Magnetic moments of YV5Al7 (Imm2)

The starting structure is that of YFe5Al7 (Imm2), with Fe replaced by V.

VASP relaxed the atoms and the lattice in PBE, with PBE PAW potentials (Al, V_pv, Y_sv), a 520 eV cutoff, Gaussian smearing of 0.1 eV and 6×6×6 k-points along the computed cell's own vectors. The spins are collinear and spin–orbit coupling is left out, so no moment has an orbital part. An atom's moment is the part within a sphere round it, so the atoms' moments needn't add up to the cell's.

Computing times, on virtual CPUs of a shared server
Method | k-points | Work | Runs | Total CPU time
PBE (VASP) | 6×6×6 | 1 cell of 13 atoms, relaxed | 7 | 5.5 h
A total includes any relaxation, mostly from another method's geometry, and further runs for band edges, spin states, other properties or references, whose cells and meshes can differ.

The PBE formation energy is against the pure elements, each relaxed by the same method, and has no fitted corrections. In a test on known compounds, such values lay typically 0.05 eV per atom from measured enthalpies, and over 0.18 in one case of ten. It doesn't show whether the crystal is stable against other compounds.

The crystal is orthorhombic, Imm2 (No. 44), with a = 5.288 Å, b = 8.851 Å, c = 9.121 Å. These and the sites are of the conventional cell, and the computed one has 13 atoms.

Element | Site | Position | Spin moment in PBE (μB)
Al | 2a | 0, 0, 0.6721 | 0.00
Al | 2a | 0, 0, 0.3322 | 0.00
Al | 4d | 0, 0.3410, 0.0001 | 0.00
Al | 2b | 0, 1/2, 0.2680 | 0.00
Al | 4d | 0, 0.2846, 0.4981 | 0.00
V | 8e | 0.2560, 0.2408, 0.2473 | 0.00
V | 2b | 1/2, 0, 0.2398 | 0.00
Y | 2a | 0, 0, 0.0023 | 0.00

Property | Method and value
Net spin moment of the 13-atom cell | PBE gives 0.00 μB
Formation energy | PBE gives −0.235 eV/atom
Volume | PBE gives 16.42 Å³ per atom

In PBE the state given has no atom with a moment of 0.1 μB or more, and no gap or one of under 0.1 eV. Its spins started with sizes of 2.5 μB on V. The crystal was first relaxed from a start with parallel spins, and two other patterns of signs were then tried at that geometry. Both ended with much the same moments as the first. An order that wasn't tried may lie lower. The relaxation kept the symmetry of the atoms and their starting spins. Any distortions of under 0.02 Å were then averaged out.